Relaxed structures: Hf2TiVO8

One point defect at a time was put into Hf2TiVO8: O vacancy (next to 1 Hf and 2 V); Hf vacancy; V-on-Hf antisite. The perfect cell has 24 atoms. Its lattice was held, and the atoms relaxed.

A neutral O vacancy (next to 1 Hf and 2 V) in Hf2TiVO8 (P2/m), 24-atom cell, spin-polarized, relaxed in PBE (Quantum ESPRESSO):
23
Lattice="-4.7113 3.1322 -0.0297 4.7113 3.1322 0.0297 -0.0594 -3.1322 -9.425" pbc="T T T"
Ti -2.388 -0.1 -9.414
Ti 2.323 0.1 -9.384
O -1.486 1.566 -8.612
O -1.431 -1.566 -8.505
O -3.744 -0.004 -7.991
O 0.967 0.004 -7.961
Hf -0.165 1.566 -7.143
Hf 0.049 -1.566 -6.978
O -0.934 -0.004 -6.033
O -0.934 3.136 -6.033
O 1.425 1.566 -5.663
O -3.094 1.566 -5.501
V 2.182 0.131 -4.837
V 2.182 3.001 -4.837
O 3.079 1.566 -3.789
O 0.864 -0.019 -3.362
O 0.864 3.152 -3.362
Hf -0.161 4.698 -2.416
Hf 0.241 1.566 -2.213
O -1.02 3.039 -1.486
O 3.691 3.225 -1.456
O 1.536 1.566 -0.819
O 1.39 4.698 -0.847

A neutral Hf vacancy in Hf2TiVO8 (P2/m), 24-atom cell, spin-polarized, relaxed in PBE (Quantum ESPRESSO):
23
Lattice="-4.7113 3.1322 -0.0297 4.7113 3.1322 0.0297 -0.0594 -3.1322 -9.425" pbc="T T T"
O -1.515 -1.566 -8.492
O -1.54 1.566 -8.535
O -3.833 -0.021 -8.065
O 0.878 0.021 -8.035
Hf -0.002 -1.566 -7.028
Hf -0.075 1.566 -7.048
O -0.988 -0.012 -6.063
O -0.988 3.144 -6.063
O -3.208 1.566 -5.613
O 1.486 1.566 -5.644
V -2.358 3.18 -4.579
V 2.354 3.084 -4.55
O 3.194 1.566 -3.964
O -1.516 1.566 -3.894
O 1.084 0.148 -3.461
O 1.084 2.984 -3.461
Hf -0.057 1.566 -2.247
O -1.149 3.015 -1.421
O 3.562 3.249 -1.391
O 1.412 1.566 -0.86
O 1.447 4.698 -0.822
Ti -2.306 3.146 -0.04
Ti 2.406 3.119 -0.011

A neutral V-on-Hf antisite in Hf2TiVO8 (P2/m), 24-atom cell, spin-polarized, relaxed in PBE (Quantum ESPRESSO):
24
Lattice="-4.7113 3.1322 -0.0297 4.7113 3.1322 0.0297 -0.0594 -3.1322 -9.425" pbc="T T T"
O -1.488 -1.566 -8.617
O -1.543 1.566 -8.532
O -3.796 -0.023 -8.041
O 0.915 0.023 -8.012
Hf -0.084 -1.566 -7.087
Hf -0.1 1.566 -7.018
O -1.013 -0.032 -6.059
O -1.013 3.165 -6.059
O -3.236 1.566 -5.606
O 1.475 1.566 -5.517
V -2.476 3.083 -4.689
V 2.235 3.182 -4.66
O -1.461 1.566 -3.874
O 3.353 1.566 -3.678
O 0.993 -0.064 -3.322
O 0.993 3.196 -3.322
Hf -0.056 1.566 -2.361
V -0.161 4.698 -2.442
O -0.898 3.231 -1.451
O 3.814 3.033 -1.421
O 1.461 1.566 -0.895
O 1.518 4.698 -0.94
Ti -2.399 3.122 -0.05
Ti 2.312 3.143 -0.02
